Relaxed structures: BaSrTi2O6

A uniaxial stress strained BaSrTi2O6 along [001]. Positive strain is tensile. The atoms and the rest of the lattice relaxed, so that the only stress is the imposed one.

BaSrTi2O6 (Fm-3m), -1.6% uniaxial strain along [001], relaxed in PBE (Quantum ESPRESSO):
{"group": "I4/mmm", "cell": {"a": 5.659, "c": 7.842}, "sites": [["Ba", "2b", 0, 0, 0.5], ["O", "4c", 0, 0.5, 0], ["O", "8f", 0.25, 0.25, 0.25], ["Sr", "2a", 0, 0, 0], ["Ti", "4d", 0, 0.5, 0.25]]}

BaSrTi2O6 (Fm-3m), -0.8% uniaxial strain along [001], relaxed in PBE (Quantum ESPRESSO):
{"group": "I4/mmm", "cell": {"a": 5.647, "c": 7.906}, "sites": [["Ba", "2b", 0, 0, 0.5], ["O", "4c", 0, 0.5, 0], ["O", "8f", 0.25, 0.25, 0.25], ["Sr", "2a", 0, 0, 0], ["Ti", "4d", 0, 0.5, 0.25]]}

BaSrTi2O6 (Fm-3m), +0.8% uniaxial strain along [001], relaxed in PBE (Quantum ESPRESSO):
{"group": "I4/mmm", "cell": {"a": 5.624, "c": 8.033}, "sites": [["Ba", "2b", 0, 0, 0.5], ["O", "4c", 0, 0.5, 0], ["O", "8f", 0.25, 0.25, 0.25], ["Sr", "2a", 0, 0, 0], ["Ti", "4d", 0, 0.5, 0.25]]}

BaSrTi2O6 (Fm-3m), +1.6% uniaxial strain along [001], relaxed in PBE (Quantum ESPRESSO):
{"group": "I4/mmm", "cell": {"a": 5.613, "c": 8.097}, "sites": [["Ba", "2b", 0, 0, 0.5], ["O", "4c", 0, 0.5, 0], ["O", "8f", 0.25, 0.25, 0.25], ["Sr", "2a", 0, 0, 0], ["Ti", "4d", 0, 0.5, 0.25]]}

BaSrTi2O6 (Fm-3m), +1.6% uniaxial strain along [001], other dimensions held, relaxed in PBE (Quantum ESPRESSO):
{"group": "I4/mmm", "cell": {"a": 5.635, "c": 8.097}, "sites": [["Ba", "2b", 0, 0, 0.5], ["O", "4c", 0, 0.5, 0], ["O", "8f", 0.25, 0.25, 0.25], ["Sr", "2a", 0, 0, 0], ["Ti", "4d", 0, 0.5, 0.25]]}
